Relaxed structures: ThTa2O7

One point defect at a time was put into ThTa2O7: O vacancy (site 4 of 7); O vacancy (site 7 of 7); Th vacancy. The perfect cell has 40 atoms. Its lattice was held, and the atoms relaxed.

ThTa2O7 (P-1), relaxed in r2SCAN:
{"group": "P-1", "cell": {"a": 3.887, "b": 7.983, "c": 8.356, "alpha": 95.83, "beta": 90.0, "gamma": 104.09}, "sites": [["O", "2i", 0.0855, 0.171, 0.8891], ["O", "2i", 0.1069, 0.2138, 0.4348], ["O", "2i", 0.3032, 0.6064, 0.6651], ["O", "2i", 0.3051, 0.6101, 0.0027], ["O", "2i", 0.3326, 0.6653, 0.3073], ["O", "2i", 0.4436, 0.8869, 0.8916], ["O", "2i", 0.4877, 0.9751, 0.3587], ["Ta", "2i", 0.3918, 0.7836, 0.5197], ["Ta", "2i", 0.4289, 0.8578, 0.1335], ["Th", "2i", 0.1877, 0.3754, 0.1671]]}

ThTa2O7 (started in P-1), relaxed in PBEsol (doubtful: it relaxed to a cell whose proportions differ from the given one's by over 8%):
{"group": "C2/m", "cell": {"a": 15.413, "b": 3.879, "c": 8.308, "beta": 95.96}, "sites": [["O", "4i", 0.0128, 0.5, 0.6409], ["O", "4i", 0.0568, 0.5, 0.1093], ["O", "4i", 0.0863, 0, 0.8907], ["O", "4i", 0.1071, 0, 0.4308], ["O", "4i", 0.1679, 0.5, 0.6925], ["O", "4i", 0.1956, 0.5, 0.9978], ["O", "4i", 0.1981, 0.5, 0.333], ["Ta", "4i", 0.0719, 0.5, 0.8667], ["Ta", "4i", 0.1086, 0.5, 0.4784], ["Th", "4i", 0.1872, 0, 0.1662]]}

A neutral O vacancy (site 4 of 7) in ThTa2O7 (P-1), 40-atom cell, spin-polarized, relaxed in r2SCAN (doubtful: the result may have an error that comes from the set-up or the analysis):
39
Lattice="0 -7.7738 0 -7.7433 -1.9435 0.0003 0.8755 -3.8869 -8.3105" pbc="T T T"
O -2.18 -9.718 -8.305
O -0.592 -3.907 -7.47
O -6.082 -11.718 -7.411
O -0.604 -7.764 -7.363
O -6.038 -7.726 -7.421
Ta -0.36 -9.716 -7.199
Ta -0.299 -5.834 -7.192
Th -4.084 -9.715 -6.921
Th -4.189 -5.833 -6.854
O -1.992 -9.733 -5.769
O -1.991 -5.814 -5.835
O -4.115 -7.807 -5.516
O -4.129 -3.853 -5.526
O 0.361 -9.716 -5.328
O 0.383 -5.836 -5.316
O -5.562 -5.833 -4.715
O -5.601 -9.716 -4.637
Ta -5.613 -7.782 -4.287
Ta -5.624 -3.88 -4.301
Ta -1.267 -9.718 -3.996
Ta -1.257 -5.826 -4.046
O -1.341 -3.89 -3.666
O -1.296 -7.766 -3.65
O -7.258 -7.723 -2.971
O -7.26 -3.933 -2.969
O -2.736 -5.837 -2.772
O -2.746 -9.704 -2.725
O -4.882 -7.749 -2.53
O -4.888 -3.912 -2.543
Th -2.733 -7.74 -1.413
Th -2.698 -3.91 -1.404
Ta -6.518 -7.775 -1.105
Ta -6.506 -3.884 -1.119
O -6.419 -9.719 -0.997
O -0.786 -5.73 -0.886
O -0.82 -2.054 -0.88
O -6.207 -5.829 -0.834
O -4.643 -7.926 -0.014
O -4.627 -3.726 -0.026

A neutral O vacancy (site 4 of 7) in ThTa2O7 (P-1), 40-atom cell, spin-polarized, relaxed in PBEsol (doubtful: it relaxed to a cell whose proportions differ from the given one's by over 8%):
39
Lattice="0 -7.7585 0 -7.7066 -1.9396 -0.0042 0.8665 -3.8792 -8.2622" pbc="T T T"
O -2.183 -9.7 -8.26
O -6.057 -11.68 -7.363
O -6.009 -7.728 -7.371
O -0.602 -3.899 -7.434
O -0.624 -7.746 -7.337
Ta -0.377 -9.695 -7.157
Ta -0.309 -5.822 -7.151
Th -4.081 -9.696 -6.885
Th -4.173 -5.821 -6.832
O -1.988 -5.801 -5.804
O -1.996 -9.714 -5.731
O -4.075 -7.783 -5.504
O -4.091 -3.854 -5.513
O 0.347 -9.691 -5.292
O 0.375 -5.833 -5.283
O -5.558 -9.697 -4.657
O -5.54 -5.822 -4.716
Ta -5.578 -7.766 -4.282
Ta -5.592 -3.874 -4.297
Ta -1.274 -9.698 -3.955
Ta -1.262 -5.815 -4.01
O -1.306 -7.75 -3.599
O -1.339 -3.883 -3.614
O -7.219 -7.717 -2.962
O -7.221 -3.915 -2.959
O -2.756 -9.687 -2.689
O -2.749 -5.823 -2.748
O -4.852 -7.738 -2.521
O -4.858 -3.902 -2.535
Th -2.715 -7.722 -1.401
Th -2.683 -3.906 -1.392
Ta -6.477 -7.759 -1.101
Ta -6.464 -3.877 -1.115
O -6.371 -9.7 -0.966
O -0.788 -5.727 -0.89
O -0.821 -2.041 -0.881
O -6.173 -5.817 -0.835
O -4.614 -7.902 -0.014
O -4.598 -3.726 -0.027

A neutral O vacancy (site 7 of 7) in ThTa2O7 (P-1), 40-atom cell, relaxed in r2SCAN:
39
Lattice="0 -7.7738 0 -7.7433 -1.9435 0.0003 0.8755 -3.8869 -8.3105" pbc="T T T"
O -2.138 -5.855 -8.291
O -6.062 -11.686 -7.434
O -0.503 -3.896 -7.4
Ta -0.289 -9.732 -7.256
O -0.553 -7.772 -7.272
Ta -0.361 -5.827 -7.036
Th -4.079 -9.691 -6.893
Th -4.1 -5.857 -6.91
O -6.147 -7.752 -6.728
O -1.99 -9.789 -5.77
O -1.918 -5.759 -5.739
O -3.998 -7.757 -5.538
O -4.085 -3.905 -5.518
O 0.355 -9.721 -5.351
O -5.655 -9.73 -4.816
O -5.686 -5.82 -4.762
Ta -5.845 -7.774 -4.632
Ta -5.61 -3.885 -4.377
Ta -1.255 -9.717 -4.035
Ta -1.262 -5.823 -3.95
O -1.318 -7.778 -3.65
O -1.238 -3.879 -3.585
O -7.223 -7.824 -3.136
O -7.234 -3.842 -3.007
O -2.799 -5.803 -2.778
O -2.695 -9.74 -2.736
O -4.956 -7.797 -2.615
O -4.869 -3.866 -2.61
Th -2.908 -7.773 -1.476
Th -2.703 -3.878 -1.352
Ta -6.459 -7.762 -1.189
Ta -6.483 -3.885 -1.212
O -0.729 -5.694 -0.968
O -6.386 -9.736 -0.862
O -6.295 -5.823 -0.892
O -0.574 -2.063 -0.706
O -4.722 -7.778 -0.055
O -2.996 -5.81 -0.001
O -4.828 -3.885 -0.026

A neutral O vacancy (site 7 of 7) in ThTa2O7 (P-1), 40-atom cell, relaxed in PBEsol (doubtful: it relaxed to a cell whose proportions differ from the given one's by over 8%):
39
Lattice="0 -7.7585 0 -7.7066 -1.9396 -0.0042 0.8665 -3.8792 -8.2622" pbc="T T T"
O -2.141 -5.836 -8.246
O -6.035 -11.67 -7.387
O -0.513 -3.891 -7.385
Ta -0.304 -9.713 -7.214
O -0.569 -7.756 -7.24
Ta -0.373 -5.816 -7.008
Th -4.067 -9.674 -6.865
Th -4.091 -5.842 -6.878
O -6.113 -7.735 -6.72
O -1.985 -9.768 -5.74
O -1.922 -5.747 -5.704
O -3.972 -7.744 -5.52
O -4.049 -3.894 -5.501
O 0.346 -9.702 -5.315
O -5.63 -9.712 -4.816
O -5.657 -5.806 -4.765
Ta -5.808 -7.759 -4.621
Ta -5.58 -3.878 -4.365
Ta -1.258 -9.698 -3.994
Ta -1.265 -5.811 -3.916
O -1.321 -7.762 -3.593
O -1.236 -3.871 -3.535
O -7.182 -7.814 -3.126
O -7.195 -3.83 -2.992
O -2.804 -5.79 -2.751
O -2.712 -9.722 -2.713
O -4.924 -7.777 -2.611
O -4.846 -3.865 -2.59
Th -2.883 -7.758 -1.461
Th -2.685 -3.87 -1.339
Ta -6.421 -7.747 -1.184
Ta -6.443 -3.878 -1.192
O -0.728 -5.666 -0.97
O -6.255 -5.811 -0.861
O -6.354 -9.717 -0.842
O -0.59 -2.075 -0.722
O -4.692 -7.765 -0.053
O -2.991 -5.805 -0.009
O -4.78 -3.874 -0.026

A neutral Th vacancy in ThTa2O7 (P-1), 40-atom cell, spin-polarized, relaxed in r2SCAN:
39
Lattice="0 -7.7738 0 -7.7433 -1.9435 0.0003 0.8755 -3.8869 -8.3105" pbc="T T T"
O -0.463 -3.887 -7.559
O -6.176 -11.313 -7.502
O -6.208 -8.126 -7.512
Ta -0.395 -9.721 -7.154
O -0.705 -7.78 -7.149
Ta -0.449 -5.84 -7.093
Th -4.086 -9.721 -7.045
O -1.954 -9.808 -5.778
O -1.943 -5.734 -5.754
O -4.209 -11.32 -5.402
O 0.411 -9.973 -5.358
O -4.19 -8.104 -5.425
O 0.428 -5.568 -5.349
O -5.926 -9.723 -4.677
O -5.423 -5.831 -4.36
Ta -5.603 -7.71 -4.316
Ta -5.618 -3.957 -4.291
Ta -1.217 -9.72 -4.012
Ta -1.239 -5.805 -4.028
O -1.285 -7.772 -3.791
O -1.267 -3.887 -3.567
O -7.245 -7.875 -2.98
O -7.252 -3.802 -2.959
O -2.634 -9.702 -2.727
O -2.691 -5.846 -2.73
O -4.856 -7.947 -2.565
O -4.85 -3.713 -2.55
Th -2.821 -7.767 -1.412
Th -2.743 -3.897 -1.398
Ta -6.412 -7.816 -1.149
O -6.182 -5.827 -1.143
Ta -6.391 -3.839 -1.122
O -6.628 -9.717 -0.947
O -0.669 -5.511 -0.802
O -0.753 -2.248 -0.758
O -4.713 -7.786 -0.106
O -4.719 -3.883 -0.092
O -2.939 -1.928 -0.079
O -2.975 -5.849 -0.013

A neutral Th vacancy in ThTa2O7 (P-1), 40-atom cell, spin-polarized, relaxed in PBEsol (doubtful: it relaxed to a cell whose proportions differ from the given one's by over 8%):
39
Lattice="0 -7.7585 0 -7.7066 -1.9396 -0.0042 0.8665 -3.8792 -8.2622" pbc="T T T"
O -6.164 -11.262 -7.458
O -6.186 -8.133 -7.456
O -0.442 -3.875 -7.543
O -0.747 -7.765 -7.157
Ta -0.416 -9.697 -7.122
Ta -0.475 -5.823 -7.09
Th -4.111 -9.705 -6.952
O -1.962 -9.784 -5.734
O -1.951 -5.723 -5.721
O -4.118 -11.41 -5.412
O -4.113 -7.998 -5.422
O 0.407 -9.917 -5.327
O 0.407 -5.594 -5.322
O -5.783 -9.706 -4.749
Ta -5.58 -7.719 -4.315
O -5.453 -5.821 -4.343
Ta -5.569 -3.927 -4.283
Ta -1.213 -9.699 -3.971
Ta -1.258 -5.794 -3.99
O -1.309 -7.755 -3.722
O -1.243 -3.876 -3.526
O -7.218 -7.88 -2.969
O -7.205 -3.765 -2.947
O -2.642 -9.695 -2.702
O -2.709 -5.818 -2.695
O -4.843 -7.946 -2.554
O -4.815 -3.697 -2.533
Th -2.818 -7.763 -1.393
Th -2.722 -3.872 -1.352
Ta -6.405 -7.794 -1.141
O -6.12 -5.821 -1.143
Ta -6.363 -3.828 -1.105
O -6.574 -9.696 -0.905
O -0.694 -5.489 -0.83
O -0.694 -2.282 -0.78
O -4.71 -7.746 -0.089
O -4.693 -3.904 -0.064
O -2.941 -1.898 -0.09
O -2.989 -5.854 -0.002
